Crystal record: Ca8Li6AlCd (Cmmm)

This crystal was derived from Ca4Zn3In (I4/mmm) by replacing 50% of the In by Cd in an ordered pattern, then replacing In by Al, then replacing Zn by Li.

Method
The geometry is from r2SCAN (VASP, 520 eV cutoff) under symmetry constraints. Values from PBEsol (Quantum ESPRESSO) and the machine-learned potential SevenNet-l3i5 follow a separate relaxation.

Computing times, on virtual CPUs of a shared Intel Xeon server
Method | k-points | One run
r2SCAN (VASP) | 4×5×5 | not given
r2SCAN (GPAW) | 4×5×5 | 57 min on 8 CPUs
PBEsol (Quantum ESPRESSO) | 4×5×5 | not given
SevenNet-l3i5 | n/a | under 1 s on 1 CPU
One run is the wall time to compute the 16-atom cell from scratch, at fixed geometry with those k-points, plus any analysis of its bands, orbitals and charges, which differs between methods.

The density of states is a broadened average over interpolated bands, and can be 20% or more from the value at the Fermi level itself.

Structure
The crystal is orthorhombic (Cmmm). Its primitive cell in fractional coordinates:
a, b, c = 7.729, 7.889, 8.798 Å; α, β, γ = 116.64°, 90°, 90°
Ca 0.7474 0.3667 0.2372
Ca 0.2526 0.8705 0.2372
Ca 0.7474 0.1295 0.7628
Ca 0.2526 0.6333 0.7628
Ca 0.7474 0.8705 0.2372
Ca 0.2526 0.3667 0.2372
Ca 0.7474 0.6333 0.7628
Ca 0.2526 0.1295 0.7628
Li 0 0 0
Li 0.5 0.5 0
Li 0 0.2541 0.5082
Li 0.5 0.7536 0.5073
Li 0.5 0.2464 0.4927
Li 0 0.7459 0.4918
Cd 0 0.5 0
Al 0.5 0 0

Properties
Property | r2SCAN | PBEsol | SevenNet-l3i5
Formation energy (eV/atom) | −0.087 | −0.078 | −0.070
Volume per atom (Å³) | 29.97 | 28.74 | 29.79
Bulk modulus (GPa) | n/a | n/a | 21
Density of states within 0.4 eV of E_F (states/eV per atom) | 0.73 | 0.81 | n/a

It has no band gap in r2SCAN.

Stability
At 0 K, SevenNet-l3i5 finds no imaginary vibration at the zone centre.